Tetragonal ZrNbGa from first principles

The starting structure is a calculated one from the Alexandria database (agm005671701).

Method
Our DFT code relaxed the cell in r2SCAN, with our DFT code's soft PAW datasets, plane waves to 500 eV, Gaussian smearing of 0.1 eV. That geometry also served for the hybrid HSE06 (our DFT code). A copy was also relaxed with PBEsol (our DFT code) and the machine-learned potential SevenNet-0.

Computing times, on virtual CPUs of a shared AMD EPYC server
Method | k-points | One run
r2SCAN (our DFT code) | 10×10×10 | 61 s on 1 CPU
r2SCAN (VASP) | 10×10×10 | not given
PBEsol (our DFT code) | 10×10×10 | 44 s on 1 CPU
v2-sregTM (VASP) | 10×10×10 | not given
r2SCAN+SOC (our DFT code) | 10×10×10 | 73 s on 2 CPUs
HSE06 (our DFT code) | 10×10×10 | 73 s on 12 CPUs
HSE12s (our DFT code) | 10×10×10 | 90 s on 12 CPUs
SevenNet-0 | n/a | under 1 s on 1 CPU
One run is the wall time to compute the 6-atom cell from scratch, at fixed geometry with those k-points, plus any analysis of its bands, orbitals and charges, which differs between methods.

HSE06 tends to make a metal's bands too wide and its moments too large, so a GGA is often nearer to measurement. The density of states is a broadened average over interpolated bands, and can be 20% or more from the value at the Fermi level itself.

Structure
The crystal is tetragonal (I4/mmm). Its primitive cell in POSCAR format:
ZrNbGa
1.0
0 -3.8565 0
-3.8565 0 0
1.9283 -1.9283 -7.6167
Ga Zr Nb
2 2 2
Direct
0.3657 0.6343 0.2687
0.6343 0.3657 0.7313
0.1783 0.8217 0.6434
0.8217 0.1783 0.3566
0.5 0 0
0 0.5 0

Properties
Property | r2SCAN | HSE06 | PBEsol | SevenNet-0
Formation energy (eV/atom) | −0.519 | n/a | −0.481 | −0.384
Volume per atom (Å³) | 18.88 | n/a | 18.39 | 19.28
Bulk modulus (GPa) | n/a | n/a | 144 | 109
Density of states at E_F (states/eV per atom) | 0.80 | 0.69 | 0.81 | n/a
Highest phonon at Γ (cm⁻¹) | n/a | n/a | 261 | 205

It has no band gap in r2SCAN, and the states at the Fermi level are mainly Zr d and Nb d. It has none in HSE06 or HSE12s either.

Stability
At 0 K, PBEsol finds no imaginary vibration at the zone centre, though SevenNet-0 finds it unstable, with imaginary vibration in a supercell of 24 atoms (down to 49i cm⁻¹).